Relaxed structures: GeSi2N4

In GeSi2N4, one N atom in 16 was replaced by C or Se. All runs used one cell of 28 atoms, in which the atoms and the lattice relaxed.

C substituting for N in GeSi2N4 (I-42d), 1 in 16, spin-polarized, relaxed in PBE (Quantum ESPRESSO):
28
Lattice="0.0355 6.6141 -0.0334 6.6095 0.0355 0.0269 -0.0274 0.0341 -6.7104" pbc="T T T"
N 1.514 3.137 -6.122
N 5.088 3.612 -6.114
Si 2.567 1.739 -5.877
Si 4.067 5.018 -5.859
N 5.08 6.427 -5.654
C 1.496 0.263 -5.644
Ge 6.602 3.362 -5.037
N 3.571 1.857 -4.424
N 3.085 4.836 -4.416
Si 4.95 0.805 -4.181
Si 1.66 5.824 -4.176
N 6.407 1.805 -3.98
N 0.241 4.804 -3.956
Ge 3.317 3.336 -3.344
N 4.836 6.414 -2.773
N 1.785 0.248 -2.724
Si 0.783 1.669 -2.526
Si 5.839 4.996 -2.519
N 1.804 3.081 -2.278
N 4.815 3.596 -2.268
Ge 3.298 0.045 -1.653
N 6.36 1.561 -1.094
N 0.233 5.093 -1.123
Si 1.648 4.101 -0.851
Si 4.977 2.581 -0.845
N 3.577 1.566 -0.61
N 3.046 5.162 -0.572
Ge 6.588 0.038 -0.003

Se substituting for N in GeSi2N4 (I-42d), 1 in 16, relaxed in PBE (Quantum ESPRESSO):
28
Lattice="0.0531 6.7525 -0.0485 6.6224 0.0532 -0.0334 0.0349 0.0483 -6.8982" pbc="T T T"
N 1.611 3.291 -6.331
N 5.187 3.739 -6.327
Si 2.807 2.033 -6.113
Si 4.095 5.111 -6.013
Se 1.441 0.258 -5.94
N 5.056 6.538 -5.736
Ge 0.079 3.376 -5.201
N 3.649 1.954 -4.584
N 3.138 4.879 -4.521
Si 5.016 0.862 -4.32
N 6.433 1.92 -4.085
N 0.31 4.857 -4.058
Si 1.752 5.838 -4.092
Ge 3.366 3.383 -3.433
N 4.911 6.555 -2.955
N 1.874 0.259 -2.747
Si 5.876 5.076 -2.716
Si 0.835 1.715 -2.593
N 4.848 3.716 -2.397
N 1.875 3.122 -2.344
Ge 3.495 6.779 -1.676
N 0.259 5.135 -1.27
N 6.416 1.715 -1.222
Si 5.061 2.764 -0.947
Si 1.688 4.197 -0.927
N 3.688 1.696 -0.66
N 3.141 5.178 -0.648
Ge 6.075 6.738 -0.466
